Relaxed structures: Sc2SbBi

One point defect at a time was put into Sc2SbBi: Sc vacancy; Bi-on-Sb antisite. The perfect cell has 28 atoms. Its lattice was held, and the atoms relaxed.

Sc2SbBi (R-3m), relaxed in r2SCAN+SOC:
{"group": "R-3m", "cell": {"a": 4.199, "c": 20.588}, "sites": [["Bi", "3a", 0, 0, 0], ["Sb", "3b", 0, 0, 0.5], ["Sc", "6c", 0, 0, 0.2477]]}

A neutral Sc vacancy in Sc2SbBi (R-3m), 28-atom cell, relaxed in r2SCAN:
{"group": "R3", "cell": {"a": 11.116, "c": 20.617}, "sites": [["Bi", "3a", 0, 0, 0.9996], ["Bi", "9b", 0.0495, 0.8107, 0.6668], ["Bi", "9b", 0.1482, 0.4342, 0.9985], ["Sb", "3a", 0, 0, 0.5007], ["Sb", "9b", 0.0479, 0.8096, 0.1668], ["Sb", "9b", 0.1424, 0.4285, 0.5001], ["Sc", "3a", 0, 0, 0.7524], ["Sc", "9b", 0.0477, 0.8108, 0.4185], ["Sc", "9b", 0.0487, 0.8073, 0.9139], ["Sc", "9b", 0.1425, 0.4252, 0.2477], ["Sc", "9b", 0.145, 0.4313, 0.7544]]}

A neutral Sc vacancy in Sc2SbBi (R-3m), 28-atom cell, relaxed in PBEsol:
{"group": "R3", "cell": {"a": 10.977, "c": 20.362}, "sites": [["Bi", "3a", 0, 0, 0.0004], ["Bi", "9b", 0.0452, 0.2266, 0.6693], ["Bi", "9b", 0.1442, 0.7166, 0.9999], ["Sb", "3a", 0, 0, 0.4996], ["Sb", "9b", 0.0476, 0.2385, 0.1666], ["Sb", "9b", 0.1466, 0.7126, 0.4987], ["Sc", "3a", 0, 0, 0.2473], ["Sc", "9b", 0.0459, 0.2362, 0.913], ["Sc", "9b", 0.0509, 0.2411, 0.4195], ["Sc", "9b", 0.1413, 0.7156, 0.7528], ["Sc", "9b", 0.1416, 0.713, 0.2471]]}

A neutral Sc vacancy in Sc2SbBi (R-3m), 28-atom cell, relaxed in r2SCAN+SOC:
{"group": "R3", "cell": {"a": 11.11, "c": 20.588}, "sites": [["Bi", "3a", 0, 0, 0.0005], ["Bi", "9b", 0.0473, 0.2335, 0.668], ["Bi", "9b", 0.1441, 0.7162, 0.9999], ["Sb", "3a", 0, 0, 0.4995], ["Sb", "9b", 0.0471, 0.2381, 0.1666], ["Sb", "9b", 0.1426, 0.7145, 0.4999], ["Sc", "3a", 0, 0, 0.2474], ["Sc", "9b", 0.0471, 0.235, 0.9119], ["Sc", "9b", 0.051, 0.2414, 0.4194], ["Sc", "9b", 0.1406, 0.7154, 0.753], ["Sc", "9b", 0.1437, 0.7141, 0.2479]]}

A neutral Bi-on-Sb antisite in Sc2SbBi (R-3m), 28-atom cell, relaxed in r2SCAN:
{"group": "R-3", "cell": {"a": 11.116, "c": 20.617}, "sites": [["Bi", "3a", 0, 0, 0], ["Bi", "3b", 0, 0, 0.5], ["Bi", "18f", 0.0488, 0.8109, 0.1663], ["Sb", "18f", 0.0471, 0.8094, 0.6666], ["Sc", "6c", 0, 0, 0.2524], ["Sc", "18f", 0.0474, 0.8095, 0.4145], ["Sc", "18f", 0.0489, 0.8071, 0.9181]]}

A neutral Bi-on-Sb antisite in Sc2SbBi (R-3m), 28-atom cell, relaxed in PBEsol:
{"group": "R-3", "cell": {"a": 10.977, "c": 20.362}, "sites": [["Bi", "3a", 0, 0, 0], ["Bi", "3b", 0, 0, 0.5], ["Bi", "18f", 0.049, 0.2376, 0.6661], ["Sb", "18f", 0.047, 0.2377, 0.1665], ["Sc", "6c", 0, 0, 0.2473], ["Sc", "18f", 0.0473, 0.2379, 0.9142], ["Sc", "18f", 0.0493, 0.2426, 0.4183]]}

A neutral Bi-on-Sb antisite in Sc2SbBi (R-3m), 28-atom cell, relaxed in r2SCAN+SOC:
{"group": "R-3", "cell": {"a": 11.11, "c": 20.588}, "sites": [["Bi", "3a", 0, 0, 0], ["Bi", "3b", 0, 0, 0.5], ["Bi", "18f", 0.0487, 0.2378, 0.6663], ["Sb", "18f", 0.0472, 0.2378, 0.1666], ["Sc", "6c", 0, 0, 0.2475], ["Sc", "18f", 0.0474, 0.2378, 0.9143], ["Sc", "18f", 0.0489, 0.242, 0.4182]]}
